Crystal record: Hf3VN (C2/m)

Hf3VN was built from Zr3TiN (C2/m) by replacing Ti by V, then replacing Zr by Hf.

r2SCAN: meta-GGA DFT (VASP), gave the structure
PBEsol: plane-wave DFT (Quantum ESPRESSO), relaxed for itself
PET-OMAD-S: machine-learned potential, relaxed for itself

Computing times, on virtual CPUs of a shared Intel Xeon server
Method | k-points | One run
r2SCAN (VASP) | 6×6×6 | not given
r2SCAN (GPAW) | 6×6×6 | 18 min on 8 CPUs
PBEsol (Quantum ESPRESSO) | 6×6×6 | not given
mBEEF (VASP) | 6×6×6 | not given
PET-OMAD-S | n/a | under 1 s on 1 CPU
PBEsol+DMFT (w2dynamics) | 6×6×6 | not given
One run is the wall time to compute the 10-atom cell from scratch, at fixed geometry with those k-points, plus any analysis of its bands, orbitals and charges, which differs between methods. DMFT's k-points and times are for primitive cells, which can have fewer atoms, and one run covers its bands and all the iterations of its loop.

A machine-learned potential finds that this structure, once disturbed, distorts and gains at least 11 meV per atom. The density of states is a broadened average over interpolated bands, and can be 20% or more from the value at the Fermi level itself.

{"space_group": "C2/m (No. 12)", "abc_angstrom": [6.981, 9.823, 5.971], "angles": [90, 124.07, 90], "sites": [["N", "4i", 0.75, 0, 0.2494], ["V", "4i", 0.4277, 0, 0.151], ["Hf", "4i", 0.0874, 0, 0.3138], ["Hf", "8j", 0.2548, 0.2729, 0.2477]]}

Formation energy (eV/atom): r2SCAN gives −0.717, PBEsol gives −0.698, PET-OMAD-S gives −0.656
Volume per atom (Å³): r2SCAN gives 16.96, PBEsol gives 16.63, PET-OMAD-S gives 16.54
Density of states at E_F (states/eV per atom): r2SCAN gives 0.71, PBEsol gives 0.78

It has no band gap in r2SCAN, and the states at the Fermi level are mainly Hf d and V d. Dynamical mean-field theory (PBEsol+DMFT in w2dynamics; U = 5.8 eV and J = 0.64 eV on V d; a static U of 6 eV on N p) describes the paramagnet at 600 K. Such results depend on U and J, and some true Mott insulators stay metals. The paramagnet is a Fermi liquid. It has a mass enhancement of 1.1 and no large unscreened d moment.

At 0 K, PET-OMAD-S finds it unstable against strain.